Relaxed structures: Hg4S2SeTe

Biaxial strain was applied to Hg4S2SeTe in the (11-20) plane. Positive strain is tensile. The atoms and the rest of the lattice relaxed, so that the only stress is the imposed one.

Hg4S2SeTe (P3m1), relaxed in PBE (VASP):
{"group": "P3m1", "cell": {"a": 4.403, "c": 28.928}, "sites": [["Hg", "1a", 0, 0, 0.1351], ["Hg", "1a", 0, 0, 0.377], ["Hg", "1a", 0, 0, 0.6351], ["Hg", "1a", 0, 0, 0.8673], ["Hg", "1c", "2/3", "1/3", 0.2508], ["Hg", "1c", "2/3", "1/3", 0.494], ["Hg", "1c", "2/3", "1/3", 0.7509], ["Hg", "1c", "2/3", "1/3", 0.9941], ["S", "1a", 0, 0, 0.2242], ["S", "1a", 0, 0, 0.4671], ["S", "1a", 0, 0, 0.7243], ["S", "1c", "2/3", "1/3", 0.8411], ["Se", "1a", 0, 0, 0.9616], ["Se", "1c", "2/3", "1/3", 0.3447], ["Te", "1c", "2/3", "1/3", 0.0933], ["Te", "1c", "2/3", "1/3", 0.5935]]}

Hg4S2SeTe (P3m1), -1% biaxial strain in the (11-20) plane, relaxed in PBE (VASP):
{"group": "Cm", "cell": {"a": 7.55, "b": 4.453, "c": 28.638, "beta": 90.0}, "sites": [["Hg", "2a", 0.0008, 0, 0.1349], ["Hg", "2a", 0.1678, 0.5, 0.9937], ["Hg", "2a", 0.1682, 0.5, 0.7506], ["Hg", "2a", 0.169, 0.5, 0.2505], ["Hg", "2a", 0.1694, 0.5, 0.4937], ["Hg", "2a", 0.4968, 0.5, 0.867], ["Hg", "2a", 0.4981, 0.5, 0.3767], ["Hg", "2a", 0.4989, 0.5, 0.6349], ["S", "2a", 0.0034, 0, 0.7248], ["S", "2a", 0.0042, 0, 0.2246], ["S", "2a", 0.0045, 0, 0.4673], ["S", "2a", 0.1613, 0.5, 0.8414], ["Se", "2a", 0.004, 0, 0.9618], ["Se", "2a", 0.1618, 0.5, 0.345], ["Te", "2a", 0.1617, 0.5, 0.5937], ["Te", "2a", 0.1634, 0.5, 0.0935]]}

Hg4S2SeTe (P3m1), -2% biaxial strain in the (11-20) plane, relaxed in PBE (VASP):
{"group": "Cm", "cell": {"a": 7.474, "b": 4.505, "c": 28.349, "beta": 90.0}, "sites": [["Hg", "2a", 0.1694, 0.5, 0.7504], ["Hg", "2a", 0.1728, 0.5, 0.2502], ["Hg", "2a", 0.176, 0.5, 0.4934], ["Hg", "2a", 0.1768, 0.5, 0.9934], ["Hg", "2a", 0.4913, 0.5, 0.8667], ["Hg", "2a", 0.4929, 0.5, 0.6347], ["Hg", "2a", 0.4943, 0.5, 0.3764], ["Hg", "2a", 0.4972, 0.5, 0.1346], ["S", "2a", 0.0065, 0, 0.7251], ["S", "2a", 0.0097, 0, 0.225], ["S", "2a", 0.0123, 0, 0.4676], ["S", "2a", 0.1546, 0.5, 0.8417], ["Se", "2a", 0.0152, 0, 0.9619], ["Se", "2a", 0.1554, 0.5, 0.3453], ["Te", "2a", 0.1525, 0.5, 0.5938], ["Te", "2a", 0.1567, 0.5, 0.0936]]}

Hg4S2SeTe (P3m1), -3% biaxial strain in the (11-20) plane, relaxed in PBE (VASP):
{"group": "Cm", "cell": {"a": 7.398, "b": 4.56, "c": 28.06, "beta": 90.0}, "sites": [["Hg", "2a", 0.1694, 0.5, 0.7502], ["Hg", "2a", 0.1786, 0.5, 0.2501], ["Hg", "2a", 0.1845, 0.5, 0.4933], ["Hg", "2a", 0.1887, 0.5, 0.9932], ["Hg", "2a", 0.4828, 0.5, 0.6345], ["Hg", "2a", 0.4843, 0.5, 0.8666], ["Hg", "2a", 0.4903, 0.5, 0.3764], ["Hg", "2a", 0.4938, 0.5, 0.1344], ["S", "2a", 0.0085, 0, 0.7254], ["S", "2a", 0.0171, 0, 0.2252], ["S", "2a", 0.0218, 0, 0.4679], ["S", "2a", 0.1463, 0.5, 0.842], ["Se", "2a", 0.0294, 0, 0.9619], ["Se", "2a", 0.1486, 0.5, 0.3455], ["Te", "2a", 0.1392, 0.5, 0.5938], ["Te", "2a", 0.15, 0.5, 0.0936]]}

Hg4S2SeTe (P3m1), -3% biaxial strain in the (11-20) plane, other dimensions held, relaxed in PBE (VASP):
{"group": "Cm", "cell": {"a": 7.398, "b": 4.403, "c": 28.06, "beta": 90.0}, "sites": [["Hg", "2a", 0.1678, 0.5, 0.7502], ["Hg", "2a", 0.1736, 0.5, 0.2501], ["Hg", "2a", 0.1788, 0.5, 0.4932], ["Hg", "2a", 0.1834, 0.5, 0.9934], ["Hg", "2a", 0.4884, 0.5, 0.6353], ["Hg", "2a", 0.4902, 0.5, 0.8664], ["Hg", "2a", 0.4931, 0.5, 0.1352], ["Hg", "2a", 0.4934, 0.5, 0.3767], ["S", "2a", 0.0045, 0, 0.7256], ["S", "2a", 0.0099, 0, 0.2254], ["S", "2a", 0.014, 0, 0.4677], ["S", "2a", 0.1548, 0.5, 0.8417], ["Se", "2a", 0.0196, 0, 0.9614], ["Se", "2a", 0.1563, 0.5, 0.3451], ["Te", "2a", 0.1504, 0.5, 0.5933], ["Te", "2a", 0.1552, 0.5, 0.0931]]}
